Relaxed structures: CsRb2Ag3As2

Biaxial strain was applied to CsRb2Ag3As2 in the (0001) plane. Positive strain is tensile. Indices refer to the conventional cell of the ordered crystal (R-3m). The atoms and the rest of the lattice relaxed, so that the only stress is the imposed one.

CsRb2Ag3As2 (R-3m), relaxed in PBEsol (GPAW):
{"group": "R-3m", "cell": {"a": 6.148, "c": 21.712}, "sites": [["Ag", "9d", 0, 0.5, 0.5], ["As", "6c", 0, 0, 0.2497], ["Cs", "3a", 0, 0, 0], ["Rb", "6c", 0, 0, 0.4097]]}

CsRb2Ag3As2 (R-3m), -1.5% biaxial strain in the (0001) plane, relaxed in HSE06 (VASP):
{"group": "R-3m", "cell": {"a": 6.234, "c": 22.254}, "sites": [["Ag", "9d", 0, 0.5, 0.5], ["As", "6c", 0, 0, 0.248], ["Cs", "3a", 0, 0, 0], ["Rb", "6c", 0, 0, 0.4077]]}

CsRb2Ag3As2 (R-3m), -1.5% biaxial strain in the (0001) plane, relaxed in PBEsol (GPAW):
{"group": "R-3m", "cell": {"a": 6.056, "c": 21.981}, "sites": [["Ag", "9d", 0, 0.5, 0.5], ["As", "6c", 0, 0, 0.25], ["Cs", "3a", 0, 0, 0], ["Rb", "6c", 0, 0, 0.4091]]}

CsRb2Ag3As2 (R-3m), -1.5% biaxial strain in the (0001) plane, relaxed in r2SCAN (VASP):
{"group": "R-3m", "cell": {"a": 6.147, "c": 22.261}, "sites": [["Ag", "9d", 0, 0.5, 0.5], ["As", "6c", 0, 0, 0.249], ["Cs", "3a", 0, 0, 0], ["Rb", "6c", 0, 0, 0.4088]]}

CsRb2Ag3As2 (R-3m), -3% biaxial strain in the (0001) plane, relaxed in HSE06 (VASP):
{"group": "R-3m", "cell": {"a": 6.139, "c": 22.538}, "sites": [["Ag", "9d", 0, 0.5, 0.5], ["As", "6c", 0, 0, 0.2483], ["Cs", "3a", 0, 0, 0], ["Rb", "6c", 0, 0, 0.4073]]}

CsRb2Ag3As2 (R-3m), -3% biaxial strain in the (0001) plane, relaxed in PBEsol (GPAW):
{"group": "R-3m", "cell": {"a": 5.963, "c": 22.265}, "sites": [["Ag", "9d", 0, 0.5, 0.5], ["As", "6c", 0, 0, 0.2503], ["Cs", "3a", 0, 0, 0], ["Rb", "6c", 0, 0, 0.4085]]}

CsRb2Ag3As2 (R-3m), -3% biaxial strain in the (0001) plane, relaxed in r2SCAN (VASP):
{"group": "R-3m", "cell": {"a": 6.054, "c": 22.563}, "sites": [["Ag", "9d", 0, 0.5, 0.5], ["As", "6c", 0, 0, 0.2492], ["Cs", "3a", 0, 0, 0], ["Rb", "6c", 0, 0, 0.4081]]}

CsRb2Ag3As2 (R-3m), -4.5% biaxial strain in the (0001) plane, relaxed in HSE06 (VASP):
{"group": "R-3m", "cell": {"a": 6.044, "c": 22.838}, "sites": [["Ag", "9d", 0, 0.5, 0.5], ["As", "6c", 0, 0, 0.2485], ["Cs", "3a", 0, 0, 0], ["Rb", "6c", 0, 0, 0.4068]]}

CsRb2Ag3As2 (R-3m), -4.5% biaxial strain in the (0001) plane, relaxed in PBEsol (GPAW):
{"group": "R-3m", "cell": {"a": 5.871, "c": 22.574}, "sites": [["Ag", "9d", 0, 0.5, 0.5], ["As", "6c", 0, 0, 0.2504], ["Cs", "3a", 0, 0, 0], ["Rb", "6c", 0, 0, 0.4078]]}

CsRb2Ag3As2 (R-3m), -4.5% biaxial strain in the (0001) plane, relaxed in r2SCAN (VASP):
{"group": "R-3m", "cell": {"a": 5.96, "c": 22.882}, "sites": [["Ag", "9d", 0, 0.5, 0.5], ["As", "6c", 0, 0, 0.2493], ["Cs", "3a", 0, 0, 0], ["Rb", "6c", 0, 0, 0.4075]]}

CsRb2Ag3As2 (R-3m), -4.5% biaxial strain in the (0001) plane, other dimensions held, relaxed in HSE06 (VASP):
{"group": "R-3m", "cell": {"a": 6.044, "c": 21.975}, "sites": [["Ag", "9d", 0, 0.5, 0.5], ["As", "6c", 0, 0, 0.2507], ["Cs", "3a", 0, 0, 0], ["Rb", "6c", 0, 0, 0.4072]]}

CsRb2Ag3As2 (R-3m), -4.5% biaxial strain in the (0001) plane, other dimensions held, relaxed in PBEsol (GPAW):
{"group": "R-3m", "cell": {"a": 5.871, "c": 21.712}, "sites": [["Ag", "9d", 0, 0.5, 0.5], ["As", "6c", 0, 0, 0.2528], ["Cs", "3a", 0, 0, 0], ["Rb", "6c", 0, 0, 0.4084]]}

CsRb2Ag3As2 (R-3m), -4.5% biaxial strain in the (0001) plane, other dimensions held, relaxed in r2SCAN (VASP):
{"group": "R-3m", "cell": {"a": 5.96, "c": 21.977}, "sites": [["Ag", "9d", 0, 0.5, 0.5], ["As", "6c", 0, 0, 0.2517], ["Cs", "3a", 0, 0, 0], ["Rb", "6c", 0, 0, 0.4081]]}
